Relaxed structures: TiCu2Zn

In TiCu2Zn, every Ti atom was replaced by Sc or Hf. Each began in the structure of TiCu2Zn, and the atoms and the lattice relaxed within its symmetry.

TiCu2Zn (P4/mmm), relaxed in r2SCAN (our DFT code):
{"group": "P4/mmm", "cell": {"a": 2.817, "c": 6.691}, "sites": [["Cu", "2g", 0, 0, 0.2671], ["Ti", "1c", 0.5, 0.5, 0], ["Zn", "1d", 0.5, 0.5, 0.5]]}

TiCu2Zn (P4/mmm), relaxed in BEEF-vdW (VASP) (doubtful: it relaxed to a cell whose proportions differ from the given one's by over 8%):
{"group": "P4/mmm", "cell": {"a": 2.79, "c": 7.193}, "sites": [["Cu", "2g", 0, 0, 0.2611], ["Ti", "1c", 0.5, 0.5, 0], ["Zn", "1d", 0.5, 0.5, 0.5]]}

TiCu2Zn (P4/mmm), relaxed in HSE06 (our DFT code):
{"group": "P4/mmm", "cell": {"a": 2.799, "c": 6.987}, "sites": [["Cu", "2g", 0, 0, 0.263], ["Ti", "1c", 0.5, 0.5, 0], ["Zn", "1d", 0.5, 0.5, 0.5]]}

ScCu2Zn (P4/mmm), relaxed in PBEsol (our DFT code):
{"group": "P4/mmm", "cell": {"a": 3.084, "c": 6.056}, "sites": [["Cu", "2g", 0, 0, 0.2797], ["Sc", "1c", 0.5, 0.5, 0], ["Zn", "1d", 0.5, 0.5, 0.5]]}

ScCu2Zn (P4/mmm), relaxed in BEEF-vdW (VASP):
{"group": "P4/mmm", "cell": {"a": 3.166, "c": 6.183}, "sites": [["Cu", "2g", 0, 0, 0.2734], ["Sc", "1c", 0.5, 0.5, 0], ["Zn", "1d", 0.5, 0.5, 0.5]]}

ScCu2Zn (P4/mmm), relaxed in HSE06 (our DFT code):
{"group": "P4/mmm", "cell": {"a": 3.131, "c": 6.212}, "sites": [["Cu", "2g", 0, 0, 0.2785], ["Sc", "1c", 0.5, 0.5, 0], ["Zn", "1d", 0.5, 0.5, 0.5]]}

HfCu2Zn (P4/mmm), relaxed in r2SCAN (our DFT code):
{"group": "P4/mmm", "cell": {"a": 3.008, "c": 6.414}, "sites": [["Cu", "2g", 0, 0, 0.2828], ["Hf", "1c", 0.5, 0.5, 0], ["Zn", "1d", 0.5, 0.5, 0.5]]}

HfCu2Zn (P4/mmm), relaxed in PBEsol (our DFT code):
{"group": "P4/mmm", "cell": {"a": 2.986, "c": 6.402}, "sites": [["Cu", "2g", 0, 0, 0.2829], ["Hf", "1c", 0.5, 0.5, 0], ["Zn", "1d", 0.5, 0.5, 0.5]]}

HfCu2Zn (P4/mmm), relaxed in BEEF-vdW (VASP):
{"group": "P4/mmm", "cell": {"a": 3.082, "c": 6.445}, "sites": [["Cu", "2g", 0, 0, 0.2765], ["Hf", "1c", 0.5, 0.5, 0], ["Zn", "1d", 0.5, 0.5, 0.5]]}

HfCu2Zn (P4/mmm), relaxed in HSE06 (our DFT code):
{"group": "P4/mmm", "cell": {"a": 3.09, "c": 6.32}, "sites": [["Cu", "2g", 0, 0, 0.2771], ["Hf", "1c", 0.5, 0.5, 0], ["Zn", "1d", 0.5, 0.5, 0.5]]}

HfCu2Zn (P4/mmm), held on the lattice of TiCu2Zn, relaxed in r2SCAN (our DFT code):
{"group": "P4/mmm", "cell": {"a": 2.817, "c": 6.69}, "sites": [["Cu", "2g", 0, 0, 0.2828], ["Hf", "1c", 0.5, 0.5, 0], ["Zn", "1d", 0.5, 0.5, 0.5]]}

HfCu2Zn (P4/mmm), held on the lattice of TiCu2Zn, relaxed in PBEsol (our DFT code):
{"group": "P4/mmm", "cell": {"a": 2.736, "c": 6.967}, "sites": [["Cu", "2g", 0, 0, 0.2796], ["Hf", "1c", 0.5, 0.5, 0], ["Zn", "1d", 0.5, 0.5, 0.5]]}

HfCu2Zn (P4/mmm), held on the lattice of TiCu2Zn, relaxed in BEEF-vdW (VASP) (doubtful: it relaxed to a cell whose proportions differ from the given one's by over 8%):
{"group": "P4/mmm", "cell": {"a": 2.79, "c": 7.193}, "sites": [["Cu", "2g", 0, 0, 0.2758], ["Hf", "1c", 0.5, 0.5, 0], ["Zn", "1d", 0.5, 0.5, 0.5]]}

HfCu2Zn (P4/mmm), held on the lattice of TiCu2Zn, relaxed in HSE06 (our DFT code):
{"group": "P4/mmm", "cell": {"a": 2.799, "c": 6.987}, "sites": [["Cu", "2g", 0, 0, 0.2791], ["Hf", "1c", 0.5, 0.5, 0], ["Zn", "1d", 0.5, 0.5, 0.5]]}
